Computed properties of ZnIn2Te3Se (Cm)

This crystal was modelled from ZnIn2Se4 (I-4) by rearranging the Zn and In atoms into a pattern of space group Aem2, then relaxing it anew from a structure of space group I-42m, then replacing 75% of the Se by Te in an ordered pattern.

Structure relaxed by r2SCAN in the program VASP. Also run on that structure: the hybrid HSE06@PBE (GPAW). Relaxed separately: PBEsol (VASP).

Computing times, on virtual CPUs of a shared server
Method | k-points | One run
r2SCAN (VASP) | 6×6×6 | not given
r2SCAN (GPAW) | 6×6×6 | 7.2 min on 8 CPUs
PBEsol (VASP) | 6×6×6 | not given
HSE06@PBE (GPAW) | 3×3×3 | 2.9 min on 2 CPUs
One run is the wall time to compute the 7-atom cell from scratch, at fixed geometry with those k-points, plus any analysis of its bands, orbitals and charges, which differs between methods.

Spin-orbit coupling is left out of the properties listed below, though the crystal holds Te.

The crystal is monoclinic (Cm). Its primitive cell in JSON:
{"lattice_angstrom": [[-3.1311, 3.1311, 6.1014], [3.0738, -3.0738, 6.0427], [3.0726, 3.0153, -6.0721]], "species": ["Zn", "Te", "Te", "Te", "Se", "In", "In"], "fractional": [[0.506, 0.4851, 0.0], [0.1364, 0.654, 0.0], [0.3452, 0.3444, 0.4716], [0.8736, 0.8728, 0.5284], [0.6364, 0.1344, 0.0], [0.7434, 0.2468, 0.4843], [0.2591, 0.7625, 0.5157]]}

Band gap (eV): r2SCAN gives 1.01, HSE06@PBE gives 1.25, PBEsol gives 0.55
Formation energy (eV/atom): r2SCAN gives −0.557, PBEsol gives −0.370
Volume per atom (Å³): r2SCAN gives 32.77, PBEsol gives 31.45
Harmonic-mean hole mass (m_e): r2SCAN gives 0.26, PBEsol gives 0.17

In r2SCAN the gap is direct; the valence edge is mainly Te p.

At 0 K, the machine-learned potential PET-OMat-S finds no imaginary vibration in a supercell of 56 atoms. Its r2SCAN energy of mixing from ZnIn2Se4 and ZnIn2Te4 in the I-42m structure is +8 meV/atom.